Relaxed structures from a DFT study of As on O's site in Si2ON2 (Cmc21)

They can include metastable forms and reference structures, such as a clean host or a free molecule. Learned potentials proposed many of the starting structures, and made any amorphous part.

A periodic cell (AsN64O31Si64, charge +1), relaxed in r2SCAN:
160
Lattice="-8.8846 0 9.712 8.8846 0 9.712 -8.8846 11.0019 0" pbc="T T T"
N -6.372 7.575 0.763
Si -1.565 4.657 2.417
Si -6 7.433 2.439
Si -7.281 10.194 2.443
Si -2.922 1.915 2.456
O -8.868 9.893 2.61
O -4.43 7.093 2.67
N -1.957 0.677 3.16
N 1.974 0.721 3.162
N -2.504 3.423 3.174
N -6.934 6.203 3.188
N -6.372 8.947 3.19
Si -1.576 0.817 4.838
Si 1.572 0.855 4.84
Si -6.004 3.605 4.85
Si -1.567 6.318 4.843
Si -11.746 9.072 4.845
Si -2.862 3.569 4.854
Si -7.311 6.349 4.859
Si -6.008 9.097 4.864
O -0.006 1.155 5.053
O -4.43 3.901 5.109
O -8.885 6.657 5.102
O -4.433 9.41 5.104
N -6.39 2.096 5.61
N -2.505 2.051 5.599
N 2.461 2.108 5.607
N -6.92 4.843 5.613
N -1.928 4.805 5.595
N -2.516 7.545 5.59
N -6.395 7.593 5.615
N -10.815 10.309 5.596
N -6.929 10.352 5.601
Si -2.846 1.905 7.278
Si -5.973 1.976 7.26
Si 2.805 1.954 7.28
Si -7.292 4.696 7.284
Si -1.565 4.662 7.269
Si 1.569 4.705 7.281
Si -11.752 7.417 7.273
Si -6.019 7.439 7.284
Si -2.882 7.386 7.264
Si -1.619 10.138 7.25
Si -10.442 10.16 7.27
Si -7.309 10.191 7.276
O -4.429 1.578 7.528
O 4.376 1.649 7.504
O -8.871 4.364 7.489
O 0.005 4.367 7.517
O -4.453 7.085 7.522
O -8.873 9.833 7.51
N 6.725 0.601 7.98
N -1.935 0.662 8.034
N 1.906 0.703 8.039
N -2.462 3.406 8.031
N -6.33 3.465 8.049
N 2.462 3.455 8.045
N -10.837 6.163 8.028
N -6.945 6.201 8.044
N -1.952 6.16 8.03
N 1.944 6.209 8.039
N -11.358 8.918 8.027
N -2.493 8.885 8.024
N -6.378 8.953 8.034
N -6.932 0.731 8.064
As -8.834 2.023 9.382
Si 7.067 0.782 9.643
Si -1.579 0.819 9.71
Si 1.556 0.844 9.716
Si -5.878 3.639 9.716
Si -2.803 3.591 9.708
Si 2.83 3.601 9.712
Si 5.958 3.596 9.686
Si -10.456 6.304 9.699
Si -7.304 6.321 9.718
Si -1.551 6.323 9.696
Si 1.569 6.353 9.711
Si -2.89 9.025 9.691
Si -14.858 9.056 9.711
Si -11.718 9.062 9.7
Si -6.03 9.088 9.712
Si -6.969 0.861 9.804
O 4.403 3.954 9.931
O -4.339 4.082 9.915
O 0.005 6.724 9.935
O -13.292 9.392 9.931
O -4.45 9.386 9.948
O -0.015 1.17 9.976
O -8.883 6.599 9.966
N -1.972 10.292 10.446
N -6 2.077 10.495
N -2.526 2.058 10.466
N 2.486 2.087 10.47
N 6.248 2.056 10.469
N -10.831 4.785 10.451
N -6.898 4.804 10.469
N -1.83 4.798 10.453
N 1.914 4.842 10.472
N -11.373 7.547 10.454
N -2.514 7.535 10.457
N -6.398 7.577 10.471
N -15.728 10.328 10.494
N -10.807 10.306 10.461
N -6.939 10.34 10.469
Si 2.841 1.934 12.146
Si -7.289 4.678 12.142
Si -1.531 4.676 12.139
Si -11.742 7.411 12.127
Si -6.014 7.44 12.144
Si -2.87 7.41 12.134
Si -10.432 10.156 12.132
Si -7.311 10.179 12.142
Si -1.574 10.17 12.123
Si -5.881 1.947 12.21
Si -2.815 1.919 12.159
Si 1.582 4.694 12.15
O -8.868 4.314 12.344
O 4.402 1.577 12.43
O 0.027 4.351 12.443
O -4.444 7.103 12.393
O -8.869 9.798 12.381
O -4.352 1.573 12.576
N -1.863 0.679 12.878
N 1.902 0.7 12.901
N -2.467 3.441 12.881
N -6.34 3.458 12.899
N 2.516 3.455 12.893
N -10.81 6.168 12.878
N -6.954 6.2 12.89
N -1.933 6.18 12.882
N -11.381 8.924 12.876
N -2.483 8.924 12.881
N -6.369 8.955 12.9
Si -2.864 3.579 14.545
Si -11.756 9.059 14.545
Si -1.558 0.813 14.562
Si 1.565 0.845 14.578
Si -6.007 3.611 14.581
Si -1.568 6.324 14.557
Si -7.315 6.355 14.564
Si -6.002 9.102 14.572
O -4.43 3.91 14.824
O -8.888 6.67 14.815
O -4.429 9.421 14.813
O 0 1.163 14.876
N -2.512 2.055 15.29
N -1.932 4.809 15.306
N -6.929 4.855 15.325
N -6.39 7.597 15.323
N -2.508 7.556 15.309
N -10.805 10.287 15.286
N -6.932 10.343 15.345
Si -2.949 1.931 16.937
Si -1.571 4.662 16.976
Si -6.015 7.442 16.991
Si -7.333 10.184 17.007
O -4.445 7.125 17.246
O -8.913 9.95 17.268
N -2.514 3.415 17.73
N -6.394 8.959 17.759

A periodic cell (AsN32O15Si32, charge +1), relaxed in r2SCAN:
80
Lattice="8.8846 -5.5009 0 -8.8846 -5.5009 0 0 -5.5009 -9.712" pbc="T T T"
O -0.001 -9.855 -9.479
O -4.436 -12.674 -9.431
O 4.436 -12.665 -9.44
N -2.389 -14.424 -8.954
N 2.392 -14.424 -8.954
N -6.953 -11.713 -8.962
N 6.956 -11.714 -8.962
N -2.486 -8.943 -8.959
N 2.482 -8.944 -8.959
As -0.002 -14.149 -8.85
N -1.956 -11.675 -8.94
N 1.954 -11.676 -8.94
Si -1.587 -11.787 -7.259
Si 1.586 -11.788 -7.259
Si -6.062 -9.085 -7.255
Si -2.9 -9.075 -7.298
Si 2.899 -9.076 -7.297
Si 6.062 -9.086 -7.255
Si -1.569 -6.349 -7.267
Si 1.57 -6.349 -7.267
O -4.484 -9.392 -7.146
O 4.483 -9.394 -7.147
O -0.001 -11.969 -6.965
O 0.001 -6.691 -7.042
N -2.457 -13.079 -6.523
N 2.455 -13.079 -6.523
N -6.931 -10.349 -6.51
N -2.022 -10.311 -6.507
N 2.021 -10.312 -6.507
N 6.931 -10.349 -6.511
N -2.524 -7.574 -6.535
N 2.525 -7.573 -6.535
Si -1.577 -10.166 -4.857
Si 1.577 -10.165 -4.857
Si -6.027 -7.431 -4.854
Si -2.883 -7.423 -4.857
Si 2.884 -7.424 -4.857
Si 6.027 -7.431 -4.854
Si -1.57 -4.687 -4.844
Si 1.571 -4.686 -4.843
O 0 -9.834 -4.648
O -4.456 -7.1 -4.62
O 4.457 -7.1 -4.62
O 0 -4.356 -4.597
N -1.927 -11.69 -4.111
N 1.928 -11.69 -4.11
N -6.38 -8.945 -4.1
N -2.502 -8.931 -4.098
N 2.502 -8.931 -4.098
N 6.38 -8.945 -4.101
N -1.953 -6.192 -4.1
N 1.953 -6.192 -4.1
Si 7.318 -6.367 -2.451
Si -2.869 -9.077 -2.436
Si 2.868 -9.076 -2.435
Si -7.317 -6.367 -2.45
Si -1.571 -6.335 -2.435
Si 1.569 -6.335 -2.436
Si -2.885 -3.6 -2.432
Si 2.884 -3.601 -2.431
O 0 -12.187 -2.157
O -4.429 -9.43 -2.163
O 4.428 -9.428 -2.162
O -0.001 -6.646 -2.199
N -1.932 -10.344 -1.701
N 1.931 -10.344 -1.7
N -6.368 -7.581 -1.684
N -2.504 -7.571 -1.675
N 2.501 -7.571 -1.675
N 6.369 -7.581 -1.685
N -1.955 -4.832 -1.673
N 1.953 -4.832 -1.672
Si -2.859 -7.397 -0.015
Si 2.86 -7.397 -0.016
Si -7.285 -4.744 -0.045
Si -1.569 -4.676 -0.007
Si 1.566 -4.677 -0.006
Si 7.287 -4.745 -0.046
Si -2.872 -1.958 -0.014
Si 2.872 -1.96 -0.013

A periodic cell (AsN32O15Si32, charge +3), relaxed in r2SCAN:
80
Lattice="8.8846 -5.5009 0 -8.8846 -5.5009 0 0 -5.5009 -9.712" pbc="T T T"
O 4.377 -12.649 -9.453
O -0.016 -9.759 -9.513
O -4.401 -12.664 -9.441
N -6.883 -11.724 -8.976
N -1.908 -11.653 -8.97
N 1.881 -11.651 -8.972
N 6.864 -11.732 -8.976
N -2.551 -8.95 -8.971
N 2.515 -8.945 -8.97
N -2.389 -14.383 -8.941
N 2.372 -14.378 -8.945
As -0.029 -14.821 -7.744
Si -1.587 -11.755 -7.282
Si 1.558 -11.753 -7.285
Si -2.934 -9.084 -7.301
Si 2.903 -9.081 -7.302
Si -6.035 -9.011 -7.282
Si 6.004 -9.013 -7.281
Si -1.581 -6.427 -7.325
Si 1.561 -6.419 -7.323
O -4.518 -9.461 -7.071
O 4.487 -9.466 -7.076
O -0.009 -6.784 -7.131
O -0.014 -12.002 -6.978
N 7.163 -10.252 -6.646
N -7.185 -10.25 -6.642
N -2.583 -7.549 -6.552
N 2.564 -7.543 -6.553
N -2.495 -13.036 -6.538
N 2.466 -13.033 -6.539
N -2.01 -10.285 -6.521
N 1.978 -10.281 -6.523
Si -1.581 -10.146 -4.862
Si 1.553 -10.143 -4.864
Si -6.025 -7.379 -4.86
Si -2.901 -7.406 -4.861
Si 2.876 -7.402 -4.862
Si 6 -7.383 -4.858
Si -1.56 -4.637 -4.834
Si 1.537 -4.634 -4.835
O -0.014 -9.805 -4.641
O -4.459 -7.051 -4.609
O 4.436 -7.051 -4.605
O -0.012 -4.247 -4.59
N -1.94 -6.159 -4.157
N 1.916 -6.156 -4.157
N -1.933 -11.667 -4.105
N 1.909 -11.663 -4.107
N -6.354 -8.927 -4.149
N -2.509 -8.907 -4.111
N 2.481 -8.903 -4.115
N 6.328 -8.933 -4.149
Si -2.868 -9.048 -2.451
Si 2.844 -9.041 -2.456
Si -1.577 -6.303 -2.466
Si 1.549 -6.299 -2.467
Si -2.923 -3.587 -2.46
Si 2.898 -3.585 -2.46
Si -7.336 -6.354 -2.447
Si 7.312 -6.356 -2.445
O -4.421 -9.422 -2.17
O 4.395 -9.417 -2.171
O -0.014 -6.629 -2.221
O -0.011 -12.182 -2.145
N -1.911 -10.307 -1.678
N 1.892 -10.303 -1.683
N -6.351 -7.562 -1.709
N 6.33 -7.566 -1.708
N -2.491 -7.548 -1.697
N 2.463 -7.543 -1.699
N -1.97 -4.805 -1.706
N 1.939 -4.8 -1.707
Si -2.826 -7.357 -0.038
Si 2.802 -7.351 -0.04
Si 7.104 -4.754 -0.015
Si -7.105 -4.749 -0.021
Si -1.573 -4.639 -0.036
Si 1.541 -4.637 -0.036
Si -2.95 -1.982 -0.046
Si 2.925 -1.982 -0.045

A periodic cell (AsN32O15Si32, charge +3), relaxed in r2SCAN:
80
Lattice="8.8846 -5.5009 0 -8.8846 -5.5009 0 0 -5.5009 -9.712" pbc="T T T"
Si -2.87 -12.885 -9.685
Si 2.858 -12.908 -9.677
Si -7.068 -10.229 -9.662
Si -1.566 -10.176 -9.687
Si 1.567 -10.191 -9.686
Si 7.029 -10.228 -9.671
Si -2.885 -7.478 -9.7
Si 2.878 -7.487 -9.694
O -4.448 -12.593 -9.478
O 4.434 -12.589 -9.519
O 0.003 -9.836 -9.48
N -2.52 -14.417 -8.911
N 2.543 -14.442 -8.905
N -6.953 -11.721 -8.936
N -1.924 -11.69 -8.93
N 1.916 -11.709 -8.929
N 6.932 -11.709 -8.93
N 2.508 -8.964 -8.931
N -2.507 -8.949 -8.93
Si -1.561 -11.839 -7.251
Si -2.86 -9.094 -7.251
Si 2.867 -9.107 -7.255
Si 1.561 -11.856 -7.248
Si -5.984 -9.097 -7.203
Si 5.995 -9.078 -7.206
Si 1.568 -6.351 -7.231
Si -1.572 -6.337 -7.228
O -0.001 -12.214 -6.999
O -4.424 -9.45 -6.995
O 4.436 -9.446 -7.011
O -0.004 -6.677 -7.047
N -2.527 -13.059 -6.505
N 2.524 -13.08 -6.504
N -6.955 -10.33 -6.508
N -1.906 -10.318 -6.512
N 1.923 -10.337 -6.513
N 6.966 -10.311 -6.51
N -2.517 -7.567 -6.515
N 2.512 -7.582 -6.517
Si 1.572 -10.196 -4.851
Si -1.559 -10.179 -4.848
Si -5.985 -7.438 -4.837
Si -2.866 -7.406 -4.846
Si 2.869 -7.417 -4.849
Si 5.99 -7.419 -4.836
Si -1.56 -4.655 -4.83
Si 1.567 -4.669 -4.829
O 0.005 -4.325 -4.56
O 0.009 -9.875 -4.534
O -4.428 -7.099 -4.547
O 4.428 -7.094 -4.548
N -1.953 -11.683 -4.084
N 1.954 -11.703 -4.088
N -6.356 -8.951 -4.078
N -2.477 -8.924 -4.098
N 2.499 -8.943 -4.105
N 6.369 -8.931 -4.081
N -1.939 -6.171 -4.086
N 1.932 -6.192 -4.084
Si 2.907 -9.054 -2.475
Si -2.89 -9.034 -2.467
Si -7.315 -6.432 -2.458
Si 7.322 -6.405 -2.453
Si -1.587 -6.283 -2.423
Si 1.564 -6.295 -2.425
Si -2.88 -3.587 -2.417
Si 2.9 -3.611 -2.414
O 0.003 -12.15 -2.142
O -4.405 -9.43 -2.122
O 4.423 -9.403 -2.116
O -0.011 -6.574 -2.131
N -1.866 -10.299 -1.677
N 1.892 -10.322 -1.685
N -6.369 -7.592 -1.657
N 6.379 -7.572 -1.658
N -2.419 -7.599 -1.635
N 2.352 -7.648 -1.622
N -1.985 -4.818 -1.64
N 1.997 -4.844 -1.638
As 0.082 -9.097 -1.509

A periodic cell (AsN32O15Si32, charge +2, atomic moments summing to 0.5 μB), relaxed in r2SCAN:
80
Lattice="8.8846 -5.5009 0 -8.8846 -5.5009 0 0 -5.5009 -9.712" pbc="T T T"
O -4.434 -12.661 -9.452
O 4.436 -12.641 -9.464
O -0.001 -9.827 -9.494
N -2.38 -14.396 -8.963
N 2.405 -14.4 -8.965
N -6.92 -11.709 -8.978
N -1.931 -11.67 -8.966
N 1.927 -11.674 -8.967
N 6.925 -11.712 -8.978
N -2.498 -8.946 -8.981
N 2.492 -8.947 -8.98
As -0.024 -14.199 -8.902
Si -1.582 -11.773 -7.275
Si 1.583 -11.776 -7.276
Si -6.039 -9.065 -7.257
Si -2.893 -9.066 -7.312
Si 2.895 -9.068 -7.314
Si 6.044 -9.066 -7.256
Si -1.571 -6.343 -7.287
Si 1.577 -6.342 -7.287
O 4.48 -9.407 -7.157
O -4.475 -9.403 -7.141
O 0.003 -6.682 -7.101
O 0 -12.009 -6.985
N -6.973 -10.314 -6.554
N 6.977 -10.314 -6.553
N -2.53 -7.555 -6.558
N 2.535 -7.557 -6.559
N -2.473 -13.057 -6.547
N 2.473 -13.057 -6.545
N -1.995 -10.292 -6.532
N 1.999 -10.294 -6.532
Si -1.57 -10.148 -4.875
Si 1.573 -10.149 -4.875
Si -6.02 -7.407 -4.871
Si -2.884 -7.405 -4.879
Si 2.886 -7.405 -4.879
Si 6.022 -7.408 -4.871
Si -1.561 -4.664 -4.864
Si 1.565 -4.664 -4.865
O 0.001 -9.812 -4.649
O -4.452 -7.072 -4.63
O 4.455 -7.074 -4.629
O 0.002 -4.322 -4.605
N -1.921 -11.675 -4.131
N 1.923 -11.674 -4.128
N -6.372 -8.93 -4.131
N -2.507 -8.915 -4.125
N 2.508 -8.915 -4.126
N 6.373 -8.931 -4.131
N -1.939 -6.177 -4.131
N 1.941 -6.178 -4.131
Si -2.887 -9.054 -2.472
Si 2.886 -9.052 -2.473
Si -7.318 -6.355 -2.473
Si 7.32 -6.357 -2.475
Si -1.564 -6.322 -2.464
Si 1.564 -6.322 -2.463
Si -2.877 -3.59 -2.46
Si 2.876 -3.59 -2.46
O 0.001 -12.148 -2.166
O -4.438 -9.412 -2.176
O 4.437 -9.411 -2.177
O 0 -6.662 -2.197
N -1.956 -10.327 -1.723
N 1.955 -10.324 -1.721
N -6.373 -7.571 -1.705
N -2.495 -7.562 -1.694
N 2.494 -7.562 -1.694
N 6.376 -7.573 -1.707
N -1.947 -4.822 -1.699
N 1.945 -4.821 -1.699
Si -7.123 -4.757 -0.068
Si 7.143 -4.763 -0.072
Si -2.866 -7.362 -0.042
Si 2.867 -7.364 -0.042
Si -1.562 -4.663 -0.032
Si 1.559 -4.665 -0.033
Si -2.882 -1.972 -0.04
Si 2.881 -1.976 -0.039

A periodic cell (AsN64O31Si64, charge +2, atomic moments summing to 0.5 μB), relaxed in r2SCAN:
160
Lattice="-8.8846 0 9.712 8.8846 0 9.712 -8.8846 11.0019 0" pbc="T T T"
N -2.39 2.1 0.78
N -6.385 7.549 0.762
Si -6.022 7.411 2.439
Si -2.86 1.935 2.49
Si -1.581 4.725 2.464
Si -7.308 10.159 2.458
O -8.884 9.846 2.647
O -4.452 7.098 2.681
N -1.923 0.684 3.189
N 1.925 0.685 3.189
N -2.48 3.445 3.196
N -6.954 6.178 3.186
N -6.383 8.929 3.192
Si -6.01 3.588 4.847
Si -1.567 0.827 4.881
Si 1.569 0.827 4.88
Si -2.864 3.592 4.877
Si -7.315 6.33 4.86
Si -1.57 6.348 4.87
Si -11.756 9.075 4.87
Si -6.012 9.075 4.87
O 0.001 1.171 5.109
O -4.439 3.908 5.102
O -8.883 6.657 5.12
O -4.445 9.419 5.114
N -6.382 2.074 5.603
N -2.507 2.068 5.611
N 2.509 2.068 5.611
N -6.942 4.817 5.611
N -1.934 4.829 5.617
N -6.38 7.564 5.616
N -2.506 7.579 5.618
N -10.819 10.315 5.612
N -6.949 10.315 5.612
Si -5.995 1.946 7.257
Si -2.865 1.919 7.29
Si 2.866 1.92 7.289
Si -7.319 4.683 7.278
Si -1.567 4.671 7.29
Si 1.568 4.672 7.29
Si -11.757 7.421 7.289
Si -6.012 7.421 7.289
Si -2.875 7.409 7.284
Si -1.573 10.14 7.259
Si -10.453 10.166 7.289
Si -7.315 10.166 7.289
O -4.443 1.597 7.548
O 4.444 1.597 7.549
O -8.884 4.337 7.543
O 0.001 4.335 7.543
O -4.443 7.088 7.546
O -8.884 9.837 7.538
N -6.92 0.671 8.018
N -1.941 0.678 8.036
N 1.942 0.678 8.036
N -6.394 3.433 8.044
N -2.509 3.434 8.036
N 2.51 3.435 8.036
N -10.826 6.18 8.048
N -6.942 6.18 8.048
N -1.937 6.181 8.041
N 1.938 6.181 8.041
N -11.389 8.932 8.041
N -6.379 8.932 8.041
N -2.497 8.924 8.041
Si -7.115 0.735 9.672
Si 7.138 0.731 9.669
Si -1.566 0.822 9.709
Si 1.566 0.821 9.708
Si -11.756 3.638 9.695
Si -6.011 3.637 9.696
Si -2.856 3.567 9.712
Si 2.857 3.566 9.712
Si -1.566 6.315 9.713
Si 1.567 6.315 9.713
Si -10.453 6.353 9.717
Si -7.315 6.351 9.717
Si -14.879 9.024 9.706
Si -2.89 9.025 9.706
Si -11.752 9.083 9.714
Si -6.017 9.082 9.714
O 0 1.157 9.959
O 4.449 3.843 9.984
O -4.446 3.852 9.983
O 0.001 6.649 9.968
O -8.884 6.668 9.971
O -13.33 9.414 9.963
O -4.439 9.413 9.963
N -6.475 2.097 10.49
N -2.497 2.059 10.46
N 2.496 2.059 10.46
N -10.817 4.831 10.485
N -6.953 4.829 10.485
N -1.946 4.811 10.468
N 1.949 4.811 10.468
N -2.5 7.549 10.474
N -11.397 7.572 10.472
N -6.372 7.571 10.472
N -15.819 10.286 10.477
N -10.825 10.319 10.466
N -6.944 10.318 10.466
N -1.95 10.284 10.477
As -8.906 2.293 10.568
Si -2.863 1.923 12.13
Si 2.865 1.922 12.128
Si -1.567 4.666 12.141
Si 1.57 4.666 12.141
Si -11.772 7.443 12.146
Si -5.996 7.442 12.147
Si -10.455 10.176 12.14
Si -7.313 10.175 12.14
Si -6.02 1.935 12.201
Si -7.304 4.723 12.175
Si -2.862 7.41 12.151
Si -1.576 10.157 12.169
O -4.455 1.594 12.326
O 4.459 1.594 12.317
O 0.001 4.328 12.387
O -4.431 7.098 12.393
O -8.884 9.855 12.397
O -8.885 4.464 12.462
N -1.95 0.685 12.893
N 1.954 0.684 12.894
N -6.403 3.444 12.907
N -2.513 3.433 12.888
N 2.517 3.433 12.887
N -10.853 6.212 12.916
N -6.915 6.211 12.915
N -1.929 6.178 12.898
N -11.398 8.948 12.894
N -6.371 8.948 12.895
N -2.5 8.928 12.905
Si -1.568 0.833 14.56
Si 1.571 0.832 14.56
Si -6.018 3.592 14.588
Si -2.872 3.588 14.559
Si -7.312 6.347 14.582
Si -1.568 6.331 14.572
Si -11.764 9.084 14.566
Si -6.004 9.084 14.566
O 0.001 1.159 14.821
O -4.444 3.909 14.814
O -8.884 6.677 14.818
O -4.438 9.419 14.826
N -2.501 2.074 15.315
N -6.949 4.828 15.329
N -1.941 4.818 15.323
N -6.377 7.579 15.33
N -2.503 7.564 15.328
N -10.822 10.321 15.314
N -6.945 10.321 15.316
Si -2.888 1.944 16.97
Si -1.564 4.683 16.99
Si -6.009 7.409 16.996
Si -7.312 10.141 16.972
O -4.441 7.088 17.259
O -8.885 9.875 17.265
N -1.964 0.67 17.728
N -2.488 3.433 17.755
N -6.388 8.924 17.753

A periodic cell (AsN32O15Si32, charge +2, atomic moments summing to 0.6 μB), relaxed in r2SCAN:
80
Lattice="8.8846 -5.5009 0 -8.8846 -5.5009 0 0 -5.5009 -9.712" pbc="T T T"
Si -2.934 -12.849 -9.684
Si -1.54 -10.164 -9.687
Si 1.597 -10.233 -9.706
Si -2.862 -7.447 -9.693
Si 7.046 -10.152 -9.598
O 4.442 -12.64 -9.507
O -4.502 -12.517 -9.48
O 0.037 -9.867 -9.461
N 2.504 -14.486 -8.951
N 1.929 -11.753 -8.953
N 1.882 -6.271 -8.96
N -1.952 -11.67 -8.933
N 6.895 -11.666 -8.906
N 2.547 -9.008 -8.946
N -2.453 -8.92 -8.928
N 6.202 -8.888 -8.894
Si 1.558 -11.886 -7.276
Si -1.572 -11.823 -7.257
Si -6 -9.13 -7.259
Si -2.855 -9.076 -7.262
Si 2.848 -9.131 -7.257
Si 1.547 -6.374 -7.261
Si 5.945 -9.046 -7.186
Si -1.595 -6.314 -7.225
O -4.424 -9.448 -7.061
O -0.014 -12.219 -7.032
O -0.03 -6.665 -7.027
O 4.406 -9.442 -6.911
N 2.51 -13.12 -6.534
N -2.536 -13.029 -6.495
N -6.94 -10.366 -6.534
N 1.909 -10.37 -6.532
N -1.905 -10.299 -6.507
N 6.952 -10.277 -6.517
N -2.532 -7.551 -6.51
N 2.482 -7.608 -6.531
Si 1.586 -10.222 -4.856
Si -5.997 -7.484 -4.866
Si 2.879 -7.455 -4.865
Si 1.584 -4.717 -4.855
Si -1.538 -10.144 -4.842
Si -2.872 -7.388 -4.841
Si 6.01 -7.38 -4.82
Si -1.548 -4.633 -4.84
O -4.444 -7.123 -4.566
O 4.435 -7.091 -4.571
O 0.027 -4.349 -4.595
O 0.032 -9.857 -4.54
N 1.94 -11.754 -4.131
N -1.941 -11.638 -4.062
N -6.337 -9.002 -4.107
N 2.548 -8.989 -4.123
N -2.449 -8.89 -4.084
N 6.441 -8.879 -4.079
N 1.932 -6.236 -4.108
N -1.971 -6.134 -4.089
Si 2.963 -9.093 -2.477
Si -2.894 -9.007 -2.455
Si -7.234 -6.424 -2.468
Si 1.57 -6.361 -2.443
Si -1.591 -6.271 -2.425
Si 7.38 -6.342 -2.429
Si 2.9 -3.666 -2.436
Si -2.801 -3.531 -2.414
O -4.399 -9.479 -2.156
O 4.517 -9.315 -2.155
O -0.018 -6.59 -2.195
O 0.065 -12.061 -2.141
N 2.2 -10.456 -1.708
N -6.38 -7.67 -1.677
N 2.429 -7.655 -1.669
N 2.001 -4.896 -1.659
N -1.858 -10.247 -1.647
N -2.513 -7.534 -1.647
N 6.451 -7.523 -1.639
N -1.929 -4.784 -1.644
As -0.129 -9.1 -1.065
Si -7.066 -4.796 -0.053
Si 2.868 -7.456 -0.01
Si 2.853 -2.008 -0.002

A periodic cell (AsN32O15Si32, charge +3), relaxed in HSE06:
80
Lattice="8.8846 -5.5009 0 -8.8846 -5.5009 0 0 -5.5009 -9.712" pbc="T T T"
Si -2.85 -12.949 -9.662
Si 2.921 -12.867 -9.696
O -4.416 -12.582 -9.679
Si -6.716 -10.267 -9.703
Si -1.558 -10.214 -9.683
Si 1.577 -10.188 -9.679
Si 7.046 -10.194 -9.677
Si -2.833 -7.481 -9.702
O 4.497 -12.574 -9.486
O 0.006 -9.869 -9.465
N 6.992 -11.707 -8.958
N 2.57 -14.396 -8.899
N -6.828 -11.706 -8.912
N -1.919 -11.736 -8.935
N 1.957 -11.694 -8.926
N -2.492 -8.974 -8.941
N 2.527 -8.962 -8.92
N 6.236 -8.969 -8.881
Si -1.56 -11.88 -7.25
Si 1.562 -11.838 -7.252
Si -2.847 -9.109 -7.264
Si -1.54 -6.346 -7.259
Si -5.974 -9.057 -7.187
Si 2.853 -9.1 -7.231
Si 5.953 -9.118 -7.184
Si 1.61 -6.325 -7.232
O 0.036 -6.649 -7.086
O 0.005 -12.224 -7.023
O -4.416 -9.42 -6.998
O 4.403 -9.463 -6.922
N -2.522 -13.098 -6.505
N 2.525 -13.047 -6.494
N -1.925 -10.357 -6.529
N -6.934 -10.305 -6.509
N 1.89 -10.319 -6.509
N 6.948 -10.347 -6.511
N -2.471 -7.588 -6.531
N 2.521 -7.569 -6.505
Si -1.569 -10.208 -4.869
Si -2.875 -7.426 -4.875
Si 1.548 -10.166 -4.84
Si 5.999 -7.455 -4.837
Si -6.005 -7.398 -4.824
Si 2.88 -7.413 -4.839
Si -1.561 -4.69 -4.84
Si 1.568 -4.662 -4.837
O -0.02 -9.852 -4.565
O -4.429 -7.095 -4.565
O -0.001 -4.368 -4.573
O 4.445 -7.118 -4.546
N -1.937 -11.716 -4.103
N 1.947 -11.664 -4.068
N -2.536 -8.965 -4.135
N 6.388 -8.965 -4.083
N -6.403 -8.913 -4.089
N 2.472 -8.918 -4.088
N -1.929 -6.218 -4.083
N 1.964 -6.167 -4.083
Si -2.986 -9.109 -2.525
Si 2.92 -9.032 -2.459
Si 7.308 -6.413 -2.463
Si -7.31 -6.329 -2.418
Si -1.517 -6.312 -2.441
Si 1.629 -6.307 -2.418
Si -2.861 -3.623 -2.421
Si 2.796 -3.565 -2.425
O -0.009 -11.964 -2.112
O 4.453 -9.407 -2.147
O -4.499 -9.3 -2.125
O 0.044 -6.629 -2.125
N -2.058 -10.359 -1.702
N 6.437 -7.625 -1.657
N 2.031 -10.314 -1.641
As -0.459 -9.017 -1.552
N -2.195 -7.777 -1.605
N -6.475 -7.588 -1.642
N 2.504 -7.574 -1.642
N -1.987 -4.891 -1.637
N 1.965 -4.826 -1.638
Si 2.896 -2.007 -0.007

A periodic cell (AsN32O15Si32, charge +2, net moment 1 μB), relaxed in HSE06:
80
Lattice="8.8846 -5.5009 0 -8.8846 -5.5009 0 0 -5.5009 -9.712" pbc="T T T"
O 4.43 -12.649 -9.459
O -0.008 -9.858 -9.473
O -4.43 -12.712 -9.436
N -6.902 -11.738 -8.953
N 6.923 -11.746 -8.957
N -2.514 -8.974 -8.954
N 2.484 -8.982 -8.954
N -2.329 -14.414 -8.93
N 2.424 -14.429 -8.937
As -0.144 -14.228 -8.852
N -1.935 -11.696 -8.94
N 1.913 -11.711 -8.942
Si 1.575 -11.808 -7.251
Si -2.895 -9.091 -7.281
Si 2.894 -9.098 -7.289
Si -1.569 -6.37 -7.27
Si 1.58 -6.367 -7.263
Si -1.586 -11.801 -7.248
Si -6.036 -9.092 -7.232
Si 6.047 -9.095 -7.23
O -4.473 -9.421 -7.084
O 4.482 -9.428 -7.145
O 0.006 -6.699 -7.094
O -0.006 -12.036 -6.957
N -2.475 -13.087 -6.519
N 2.467 -13.088 -6.519
N -6.974 -10.341 -6.531
N -1.994 -10.32 -6.507
N 1.999 -10.325 -6.508
N 6.979 -10.344 -6.529
N -2.517 -7.584 -6.531
N 2.53 -7.587 -6.534
Si 1.57 -10.18 -4.852
Si -2.884 -7.435 -4.856
Si 2.885 -7.432 -4.856
Si -1.572 -10.177 -4.849
Si -6.021 -7.434 -4.846
Si 6.021 -7.436 -4.845
Si -1.563 -4.693 -4.839
Si 1.563 -4.689 -4.843
O 0 -9.846 -4.623
O -4.452 -7.107 -4.615
O 4.453 -7.109 -4.608
O 0 -4.358 -4.589
N -1.925 -11.702 -4.107
N 1.928 -11.699 -4.099
N -6.38 -8.954 -4.105
N 6.377 -8.957 -4.106
N -2.506 -8.942 -4.097
N 2.501 -8.941 -4.106
N -1.945 -6.204 -4.106
N 1.944 -6.202 -4.108
Si 2.889 -9.074 -2.457
Si 7.315 -6.384 -2.45
Si -2.889 -9.09 -2.444
Si -7.319 -6.384 -2.444
Si -1.566 -6.352 -2.441
Si 1.561 -6.352 -2.442
Si -2.874 -3.619 -2.436
Si 2.872 -3.621 -2.436
O -4.443 -9.431 -2.155
O 4.438 -9.428 -2.162
O -0.003 -6.689 -2.181
O -0.001 -12.156 -2.143
N -1.965 -10.362 -1.696
N 1.97 -10.352 -1.693
N -6.383 -7.606 -1.676
N -2.488 -7.597 -1.668
N 2.485 -7.594 -1.671
N 6.384 -7.608 -1.68
N -1.956 -4.858 -1.671
N 1.943 -4.854 -1.675
Si 7.2 -4.804 -0.052
Si -2.859 -7.394 -0.019
Si 2.862 -7.396 -0.017
Si -7.024 -4.787 -0.041
Si -1.57 -4.686 -0.007
Si 1.55 -4.701 -0.01
Si -2.892 -1.995 -0.016
Si 2.884 -2.018 -0.014
